Relaxed structures: TeI2

In TeI2, every I atom was replaced by Cl or Br. Each began in the structure of TeI2, and the atoms and the lattice relaxed within its symmetry.

TeCl2 (P42/mnm), unstable to distortion according to a learned potential, relaxed in LDA (GPAW):
{"group": "P4_2/mnm", "cell": {"a": 7.519, "c": 3.623}, "sites": [["Cl", "4f", 0.176, 0.824, 0.5], ["Te", "2a", 0, 0, 0]]}
